Relaxed structures: CaAgZnSi2

In CaAgZnSi2, every Ag atom was replaced by Mg, Cd, In or Hg. Each began in the structure of CaAgZnSi2, and the atoms and the lattice relaxed within its symmetry.

CaAgZnSi2 (I-4m2), relaxed in PBEsol (our DFT code):
{"group": "I-4m2", "cell": {"a": 4.152, "c": 10.41}, "sites": [["Ag", "2c", 0, 0.5, 0.25], ["Ca", "2a", 0, 0, 0], ["Si", "4e", 0, 0, 0.389], ["Zn", "2d", 0, 0.5, 0.75]]}

CaAgZnSi2 (I-4m2), relaxed in LDA (VASP):
{"group": "I-4m2", "cell": {"a": 4.109, "c": 10.321}, "sites": [["Ag", "2c", 0, 0.5, 0.25], ["Ca", "2a", 0, 0, 0], ["Si", "4e", 0, 0, 0.3887], ["Zn", "2d", 0, 0.5, 0.75]]}

CaAgZnSi2 (I-4m2), relaxed in mBEEF (VASP):
{"group": "I-4m2", "cell": {"a": 4.206, "c": 10.431}, "sites": [["Ag", "2c", 0, 0.5, 0.25], ["Ca", "2a", 0, 0, 0], ["Si", "4e", 0, 0, 0.3894], ["Zn", "2d", 0, 0.5, 0.75]]}

CaAgZnSi2 (I-4m2), relaxed in HSE06 (our DFT code):
{"group": "I-4m2", "cell": {"a": 4.2, "c": 10.584}, "sites": [["Ag", "2c", 0, 0.5, 0.25], ["Ca", "2a", 0, 0, 0], ["Si", "4e", 0, 0, 0.3909], ["Zn", "2d", 0, 0.5, 0.75]]}

CaAgZnSi2 (I-4m2), relaxed in HISS (our DFT code):
{"group": "I-4m2", "cell": {"a": 4.193, "c": 10.551}, "sites": [["Ag", "2c", 0, 0.5, 0.25], ["Ca", "2a", 0, 0, 0], ["Si", "4e", 0, 0, 0.3911], ["Zn", "2d", 0, 0.5, 0.75]]}

CaMgZnSi2 (I-4m2), relaxed in PBEsol (our DFT code):
{"group": "I-4m2", "cell": {"a": 4.222, "c": 10.731}, "sites": [["Ca", "2a", 0, 0, 0], ["Mg", "2c", 0, 0.5, 0.25], ["Si", "4e", 0, 0, 0.3905], ["Zn", "2d", 0, 0.5, 0.75]]}

CaMgZnSi2 (I-4m2), relaxed in LDA (VASP):
{"group": "I-4m2", "cell": {"a": 4.176, "c": 10.633}, "sites": [["Ca", "2a", 0, 0, 0], ["Mg", "2c", 0, 0.5, 0.25], ["Si", "4e", 0, 0, 0.3904], ["Zn", "2d", 0, 0.5, 0.75]]}

CaMgZnSi2 (I-4m2), relaxed in mBEEF (VASP):
{"group": "I-4m2", "cell": {"a": 4.286, "c": 10.697}, "sites": [["Ca", "2a", 0, 0, 0], ["Mg", "2c", 0, 0.5, 0.25], ["Si", "4e", 0, 0, 0.3898], ["Zn", "2d", 0, 0.5, 0.75]]}

CaMgZnSi2 (I-4m2), relaxed in HSE06 (our DFT code):
{"group": "I-4m2", "cell": {"a": 4.283, "c": 10.769}, "sites": [["Ca", "2a", 0, 0, 0], ["Mg", "2c", 0, 0.5, 0.25], ["Si", "4e", 0, 0, 0.3903], ["Zn", "2d", 0, 0.5, 0.75]]}

CaMgZnSi2 (I-4m2), relaxed in HISS (our DFT code):
{"group": "I-4m2", "cell": {"a": 4.278, "c": 10.721}, "sites": [["Ca", "2a", 0, 0, 0], ["Mg", "2c", 0, 0.5, 0.25], ["Si", "4e", 0, 0, 0.3901], ["Zn", "2d", 0, 0.5, 0.75]]}

CaCdZnSi2 (I-4m2), relaxed in PBEsol (our DFT code):
{"group": "I-4m2", "cell": {"a": 4.297, "c": 10.46}, "sites": [["Ca", "2a", 0, 0, 0], ["Cd", "2c", 0, 0.5, 0.25], ["Si", "4e", 0, 0, 0.389], ["Zn", "2d", 0, 0.5, 0.75]]}

CaCdZnSi2 (I-4m2), relaxed in LDA (VASP):
{"group": "I-4m2", "cell": {"a": 4.259, "c": 10.339}, "sites": [["Ca", "2a", 0, 0, 0], ["Cd", "2c", 0, 0.5, 0.25], ["Si", "4e", 0, 0, 0.3887], ["Zn", "2d", 0, 0.5, 0.75]]}

CaCdZnSi2 (I-4m2), relaxed in mBEEF (VASP):
{"group": "I-4m2", "cell": {"a": 4.367, "c": 10.471}, "sites": [["Ca", "2a", 0, 0, 0], ["Cd", "2c", 0, 0.5, 0.25], ["Si", "4e", 0, 0, 0.3891], ["Zn", "2d", 0, 0.5, 0.75]]}

CaCdZnSi2 (I-4m2), relaxed in HSE06 (our DFT code):
{"group": "I-4m2", "cell": {"a": 4.343, "c": 10.654}, "sites": [["Ca", "2a", 0, 0, 0], ["Cd", "2c", 0, 0.5, 0.25], ["Si", "4e", 0, 0, 0.3902], ["Zn", "2d", 0, 0.5, 0.75]]}

CaCdZnSi2 (I-4m2), relaxed in HISS (our DFT code):
{"group": "I-4m2", "cell": {"a": 4.334, "c": 10.601}, "sites": [["Ca", "2a", 0, 0, 0], ["Cd", "2c", 0, 0.5, 0.25], ["Si", "4e", 0, 0, 0.3899], ["Zn", "2d", 0, 0.5, 0.75]]}

CaInZnSi2 (I-4m2), relaxed in PBEsol (our DFT code):
{"group": "I-4m2", "cell": {"a": 4.53, "c": 10.006}, "sites": [["Ca", "2a", 0, 0, 0], ["In", "2c", 0, 0.5, 0.25], ["Si", "4e", 0, 0, 0.3829], ["Zn", "2d", 0, 0.5, 0.75]]}

CaInZnSi2 (I-4m2), relaxed in LDA (VASP):
{"group": "I-4m2", "cell": {"a": 4.491, "c": 9.887}, "sites": [["Ca", "2a", 0, 0, 0], ["In", "2c", 0, 0.5, 0.25], ["Si", "4e", 0, 0, 0.3825], ["Zn", "2d", 0, 0.5, 0.75]]}

CaInZnSi2 (I-4m2), relaxed in mBEEF (VASP):
{"group": "I-4m2", "cell": {"a": 4.567, "c": 10.006}, "sites": [["Ca", "2a", 0, 0, 0], ["In", "2c", 0, 0.5, 0.25], ["Si", "4e", 0, 0, 0.3834], ["Zn", "2d", 0, 0.5, 0.75]]}

CaInZnSi2 (I-4m2), relaxed in HSE06 (our DFT code):
{"group": "I-4m2", "cell": {"a": 4.579, "c": 10.115}, "sites": [["Ca", "2a", 0, 0, 0], ["In", "2c", 0, 0.5, 0.25], ["Si", "4e", 0, 0, 0.3838], ["Zn", "2d", 0, 0.5, 0.75]]}

CaInZnSi2 (I-4m2), relaxed in HISS (our DFT code):
{"group": "I-4m2", "cell": {"a": 4.565, "c": 10.075}, "sites": [["Ca", "2a", 0, 0, 0], ["In", "2c", 0, 0.5, 0.25], ["Si", "4e", 0, 0, 0.3836], ["Zn", "2d", 0, 0.5, 0.75]]}

CaHgZnSi2 (I-4m2), relaxed in PBEsol (our DFT code):
{"group": "I-4m2", "cell": {"a": 4.362, "c": 10.2}, "sites": [["Ca", "2a", 0, 0, 0], ["Hg", "2c", 0, 0.5, 0.25], ["Si", "4e", 0, 0, 0.387], ["Zn", "2d", 0, 0.5, 0.75]]}

CaHgZnSi2 (I-4m2), relaxed in LDA (VASP):
{"group": "I-4m2", "cell": {"a": 4.324, "c": 10.113}, "sites": [["Ca", "2a", 0, 0, 0], ["Hg", "2c", 0, 0.5, 0.25], ["Si", "4e", 0, 0, 0.3869], ["Zn", "2d", 0, 0.5, 0.75]]}

CaHgZnSi2 (I-4m2), relaxed in mBEEF (VASP):
{"group": "I-4m2", "cell": {"a": 4.41, "c": 10.181}, "sites": [["Ca", "2a", 0, 0, 0], ["Hg", "2c", 0, 0.5, 0.25], ["Si", "4e", 0, 0, 0.387], ["Zn", "2d", 0, 0.5, 0.75]]}

CaHgZnSi2 (I-4m2), relaxed in HSE06 (our DFT code):
{"group": "I-4m2", "cell": {"a": 4.383, "c": 10.441}, "sites": [["Ca", "2a", 0, 0, 0], ["Hg", "2c", 0, 0.5, 0.25], ["Si", "4e", 0, 0, 0.3887], ["Zn", "2d", 0, 0.5, 0.75]]}

CaHgZnSi2 (I-4m2), relaxed in HISS (our DFT code):
{"group": "I-4m2", "cell": {"a": 4.369, "c": 10.4}, "sites": [["Ca", "2a", 0, 0, 0], ["Hg", "2c", 0, 0.5, 0.25], ["Si", "4e", 0, 0, 0.3886], ["Zn", "2d", 0, 0.5, 0.75]]}

CaMgZnSi2 (I-4m2), held on the lattice of CaAgZnSi2, relaxed in r2SCAN (our DFT code):
{"group": "I-4m2", "cell": {"a": 4.19, "c": 10.478}, "sites": [["Ca", "2a", 0, 0, 0], ["Mg", "2c", 0, 0.5, 0.25], ["Si", "4e", 0, 0, 0.3896], ["Zn", "2d", 0, 0.5, 0.75]]}

CaMgZnSi2 (I-4m2), held on the lattice of CaAgZnSi2, relaxed in PBEsol (our DFT code):
{"group": "I-4m2", "cell": {"a": 4.151, "c": 10.41}, "sites": [["Ca", "2a", 0, 0, 0], ["Mg", "2c", 0, 0.5, 0.25], ["Si", "4e", 0, 0, 0.3898], ["Zn", "2d", 0, 0.5, 0.75]]}

CaMgZnSi2 (I-4m2), held on the lattice of CaAgZnSi2, relaxed in LDA (VASP):
{"group": "I-4m2", "cell": {"a": 4.109, "c": 10.326}, "sites": [["Ca", "2a", 0, 0, 0], ["Mg", "2c", 0, 0.5, 0.25], ["Si", "4e", 0, 0, 0.3897], ["Zn", "2d", 0, 0.5, 0.75]]}

CaMgZnSi2 (I-4m2), held on the lattice of CaAgZnSi2, relaxed in mBEEF (VASP):
{"group": "I-4m2", "cell": {"a": 4.204, "c": 10.434}, "sites": [["Ca", "2a", 0, 0, 0], ["Mg", "2c", 0, 0.5, 0.25], ["Si", "4e", 0, 0, 0.3895], ["Zn", "2d", 0, 0.5, 0.75]]}

CaMgZnSi2 (I-4m2), held on the lattice of CaAgZnSi2, relaxed in HSE06 (our DFT code):
{"group": "I-4m2", "cell": {"a": 4.2, "c": 10.581}, "sites": [["Ca", "2a", 0, 0, 0], ["Mg", "2c", 0, 0.5, 0.25], ["Si", "4e", 0, 0, 0.3903], ["Zn", "2d", 0, 0.5, 0.75]]}

CaMgZnSi2 (I-4m2), held on the lattice of CaAgZnSi2, relaxed in HISS (our DFT code):
{"group": "I-4m2", "cell": {"a": 4.192, "c": 10.551}, "sites": [["Ca", "2a", 0, 0, 0], ["Mg", "2c", 0, 0.5, 0.25], ["Si", "4e", 0, 0, 0.3902], ["Zn", "2d", 0, 0.5, 0.75]]}
